Relaxed structures: Ti3V2Si3

In Ti3V2Si3, a fraction x of the V atoms was replaced by W. Every composition used one cell of 16 atoms with 4 of these sites, and the atoms and the lattice relaxed.

Ti3V2Si3 (P63/mcm), relaxed in optB88-vdW (CP2K):
{"group": "P6_3/mcm", "cell": {"a": 7.342, "c": 4.955}, "sites": [["Si", "6g", 0, 0.398, 0.25], ["Ti", "6g", 0, 0.2452, 0.75], ["V", "4d", "1/3", "2/3", 0]]}

Ti6V3WSi6 (P312), relaxed in PBE (GPAW):
{"group": "P312", "cell": {"a": 7.363, "c": 4.999}, "sites": [["Si", "6l", 0.3989, 0.0038, 0.2451], ["Ti", "6l", 0.0011, 0.2474, 0.7473], ["V", "1c", "1/3", "2/3", 0], ["V", "1e", "2/3", "1/3", 0], ["V", "1f", "2/3", "1/3", 0.5], ["W", "1d", "1/3", "2/3", 0.5]]}

Ti6V3WSi6 (P312), relaxed in optB88-vdW (CP2K):
{"group": "P312", "cell": {"a": 7.362, "c": 5.002}, "sites": [["Si", "6l", 0.3982, 0.004, 0.2449], ["Ti", "6l", 0.0013, 0.2467, 0.7474], ["V", "1c", "1/3", "2/3", 0], ["V", "1e", "2/3", "1/3", 0], ["V", "1f", "2/3", "1/3", 0.5], ["W", "1d", "1/3", "2/3", 0.5]]}

Ti3VWSi3 (P6322), relaxed in PBE (GPAW):
{"group": "P6_322", "cell": {"a": 7.385, "c": 5.04}, "sites": [["Si", "6g", 0, 0.3953, 0], ["Ti", "6g", 0, 0.2472, 0.5], ["V", "2d", "1/3", "2/3", 0.75], ["W", "2c", "1/3", "2/3", 0.25]]}

Ti3VWSi3 (P6322), relaxed in optB88-vdW (CP2K):
{"group": "P6_322", "cell": {"a": 7.386, "c": 5.043}, "sites": [["Si", "6g", 0, 0.3942, 0], ["Ti", "6g", 0, 0.2466, 0.5], ["V", "2d", "1/3", "2/3", 0.75], ["W", "2c", "1/3", "2/3", 0.25]]}

Ti6VW3Si6 (P312), relaxed in PBE (GPAW):
{"group": "P312", "cell": {"a": 7.398, "c": 5.096}, "sites": [["Si", "6l", 0.004, 0.3958, 0.2454], ["Ti", "6l", 0.2485, 0.0012, 0.7478], ["V", "1c", "1/3", "2/3", 0], ["W", "1d", "1/3", "2/3", 0.5], ["W", "1e", "2/3", "1/3", 0], ["W", "1f", "2/3", "1/3", 0.5]]}

Ti6VW3Si6 (P312), relaxed in optB88-vdW (CP2K):
{"group": "P312", "cell": {"a": 7.401, "c": 5.099}, "sites": [["Si", "6l", 0.0041, 0.3946, 0.2452], ["Ti", "6l", 0.2481, 0.0014, 0.7477], ["V", "1c", "1/3", "2/3", 0], ["W", "1d", "1/3", "2/3", 0.5], ["W", "1e", "2/3", "1/3", 0], ["W", "1f", "2/3", "1/3", 0.5]]}

Ti3W2Si3 (P63/mcm), relaxed in r2SCAN (VASP):
{"group": "P6_3/mcm", "cell": {"a": 7.39, "c": 5.114}, "sites": [["Si", "6g", 0, 0.3927, 0.25], ["Ti", "6g", 0, 0.2482, 0.75], ["W", "4d", "1/3", "2/3", 0]]}

Ti3W2Si3 (P63/mcm), relaxed in PBE (GPAW):
{"group": "P6_3/mcm", "cell": {"a": 7.418, "c": 5.143}, "sites": [["Si", "6g", 0, 0.392, 0.25], ["Ti", "6g", 0, 0.2488, 0.75], ["W", "4d", "1/3", "2/3", 0]]}

Ti3W2Si3 (P63/mcm), relaxed in optB88-vdW (CP2K):
{"group": "P6_3/mcm", "cell": {"a": 7.421, "c": 5.147}, "sites": [["Si", "6g", 0, 0.3904, 0.25], ["Ti", "6g", 0, 0.2485, 0.75], ["W", "4d", "1/3", "2/3", 0]]}
